Relaxed structures: Y2Co3Ge

In Y2Co3Ge, one Y atom in 8 was replaced by Sc, Zr or Nd. All runs used one cell of 24 atoms, in which the atoms and the lattice relaxed.

Y2Co3Ge (R-3m), relaxed in r2SCAN+SOC:
{"group": "R-3m", "cell": {"a": 5.243, "c": 11.691}, "sites": [["Co", "9d", 0, 0.5, 0.5], ["Ge", "3a", 0, 0, 0], ["Y", "6c", 0, 0, 0.3741]]}

Y2Co3Ge (R-3m), relaxed in HSEsol+SOC:
{"group": "R-3m", "cell": {"a": 5.265, "c": 11.16}, "sites": [["Co", "9d", 0, 0.5, 0.5], ["Ge", "3a", 0, 0, 0], ["Y", "6c", 0, 0, 0.3696]]}

Y2Co3Ge (R-3m), relaxed in HSE06:
{"group": "R-3m", "cell": {"a": 5.322, "c": 11.282}, "sites": [["Co", "9d", 0, 0.5, 0.5], ["Ge", "3a", 0, 0, 0], ["Y", "6c", 0, 0, 0.3693]]}

Sc substituting for Y in Y2Co3Ge (R-3m), 1 in 8, relaxed in r2SCAN:
{"group": "R3m", "cell": {"a": 10.431, "c": 11.662}, "sites": [["Co", "9b", 0.0838, 0.1676, 0.1672], ["Co", "9b", 0.1621, 0.0811, 0.8296], ["Co", "18c", 0.0876, 0.4206, 0.1676], ["Ge", "3a", 0, 0, 0.002], ["Ge", "9b", 0.1681, 0.3362, 0.3344], ["Sc", "3a", 0, 0, 0.6286], ["Y", "3a", 0, 0, 0.3787], ["Y", "9b", 0.0028, 0.5014, 0.3725], ["Y", "9b", 0.1669, 0.3338, 0.958]]}

Sc substituting for Y in Y2Co3Ge (R-3m), 1 in 8, relaxed in PBEsol:
{"group": "R3m", "cell": {"a": 10.338, "c": 11.608}, "sites": [["Co", "9b", 0.0835, 0.167, 0.1672], ["Co", "9b", 0.1633, 0.0816, 0.8299], ["Co", "18c", 0.0004, 0.2464, 0.5009], ["Ge", "3a", 0, 0, 0.0009], ["Ge", "9b", 0.1681, 0.3362, 0.3334], ["Sc", "3a", 0, 0, 0.6285], ["Y", "3a", 0, 0, 0.3793], ["Y", "9b", 0.0025, 0.5013, 0.3736], ["Y", "9b", 0.1669, 0.3338, 0.9579]]}

Sc substituting for Y in Y2Co3Ge (R-3m), 1 in 8, relaxed in r2SCAN+SOC:
{"group": "R3m", "cell": {"a": 10.433, "c": 11.653}, "sites": [["Co", "9b", 0.084, 0.1681, 0.1672], ["Co", "9b", 0.1617, 0.0809, 0.8295], ["Co", "18c", 0.0879, 0.4204, 0.1675], ["Ge", "3a", 0, 0, 0.0027], ["Ge", "9b", 0.1681, 0.3362, 0.335], ["Sc", "3a", 0, 0, 0.6283], ["Y", "3a", 0, 0, 0.3783], ["Y", "9b", 0.0027, 0.5014, 0.3722], ["Y", "9b", 0.1669, 0.3338, 0.9579]]}

Sc substituting for Y in Y2Co3Ge (R-3m), 1 in 8, relaxed in HSEsol+SOC:
{"group": "R3m", "cell": {"a": 10.484, "c": 11.118}, "sites": [["Co", "9b", 0.0831, 0.1662, 0.1681], ["Co", "9b", 0.1643, 0.0822, 0.8287], ["Co", "18c", 0.0011, 0.2462, 0.5004], ["Ge", "3a", 0, 0, 0.0001], ["Ge", "9b", 0.1681, 0.3361, 0.3321], ["Sc", "3a", 0, 0, 0.637], ["Y", "3a", 0, 0, 0.3771], ["Y", "9b", 0.0006, 0.5003, 0.6304], ["Y", "9b", 0.0024, 0.5012, 0.3684]]}

Sc substituting for Y in Y2Co3Ge (R-3m), 1 in 8, relaxed in HSE06:
{"group": "R3m", "cell": {"a": 10.599, "c": 11.233}, "sites": [["Co", "9b", 0.0834, 0.1667, 0.1681], ["Co", "9b", 0.1635, 0.0817, 0.8286], ["Co", "18c", 0.0874, 0.4207, 0.167], ["Ge", "3a", 0, 0, 0.001], ["Ge", "9b", 0.1679, 0.3357, 0.3333], ["Sc", "3a", 0, 0, 0.6367], ["Y", "3a", 0, 0, 0.3773], ["Y", "9b", 0.0005, 0.5002, 0.6302], ["Y", "9b", 0.0028, 0.5014, 0.3675]]}

Zr substituting for Y in Y2Co3Ge (R-3m), 1 in 8, relaxed in r2SCAN:
{"group": "R3m", "cell": {"a": 10.439, "c": 11.667}, "sites": [["Co", "9b", 0.083, 0.1659, 0.1671], ["Co", "9b", 0.1639, 0.082, 0.8277], ["Co", "18c", 0.0033, 0.2457, 0.5024], ["Ge", "3a", 0, 0, 0.9982], ["Ge", "9b", 0.1682, 0.3364, 0.3313], ["Y", "3a", 0, 0, 0.3745], ["Y", "9b", 0.0008, 0.5004, 0.6271], ["Y", "9b", 0.0008, 0.5004, 0.3759], ["Zr", "3a", 0, 0, 0.6258]]}

Zr substituting for Y in Y2Co3Ge (R-3m), 1 in 8, relaxed in PBEsol:
{"group": "R3m", "cell": {"a": 10.339, "c": 11.625}, "sites": [["Co", "9b", 0.0833, 0.1665, 0.167], ["Co", "9b", 0.164, 0.082, 0.8283], ["Co", "18c", 0.0025, 0.2456, 0.5022], ["Ge", "3a", 0, 0, 0.9987], ["Ge", "9b", 0.1681, 0.3361, 0.3322], ["Y", "3a", 0, 0, 0.3746], ["Y", "9b", 0.0007, 0.5004, 0.3762], ["Y", "9b", 0.0008, 0.5004, 0.6259], ["Zr", "3a", 0, 0, 0.6246]]}

Zr substituting for Y in Y2Co3Ge (R-3m), 1 in 8, relaxed in r2SCAN+SOC:
{"group": "R3m", "cell": {"a": 10.437, "c": 11.669}, "sites": [["Co", "9b", 0.0827, 0.1653, 0.1673], ["Co", "9b", 0.1645, 0.0823, 0.8277], ["Co", "18c", 0.0039, 0.246, 0.5024], ["Ge", "3a", 0, 0, 0.9974], ["Ge", "9b", 0.1682, 0.3365, 0.3305], ["Y", "3a", 0, 0, 0.375], ["Y", "9b", 0.0006, 0.5003, 0.3763], ["Y", "9b", 0.0007, 0.5004, 0.6273], ["Zr", "3a", 0, 0, 0.6262]]}

Zr substituting for Y in Y2Co3Ge (R-3m), 1 in 8, relaxed in HSEsol+SOC:
{"group": "R3m", "cell": {"a": 10.484, "c": 11.152}, "sites": [["Co", "9b", 0.0837, 0.1674, 0.1671], ["Co", "9b", 0.1627, 0.0814, 0.8268], ["Co", "18c", 0.0014, 0.2453, 0.5019], ["Ge", "3a", 0, 0, 0.9997], ["Ge", "9b", 0.1675, 0.3351, 0.3329], ["Y", "3a", 0, 0, 0.3722], ["Y", "9b", 0.0001, 0.5001, 0.3707], ["Y", "9b", 0.0009, 0.5005, 0.6307], ["Zr", "3a", 0, 0, 0.6322]]}

Zr substituting for Y in Y2Co3Ge (R-3m), 1 in 8, relaxed in HSE06:
{"group": "R3m", "cell": {"a": 10.592, "c": 11.272}, "sites": [["Co", "9b", 0.0837, 0.1674, 0.1671], ["Co", "9b", 0.1625, 0.0812, 0.8264], ["Co", "18c", 0.0014, 0.2454, 0.5019], ["Ge", "3a", 0, 0, 0], ["Ge", "9b", 0.1676, 0.3351, 0.3328], ["Y", "3a", 0, 0, 0.3731], ["Y", "9b", 0.0003, 0.5002, 0.3701], ["Y", "9b", 0.0006, 0.5003, 0.631], ["Zr", "3a", 0, 0, 0.6336]]}
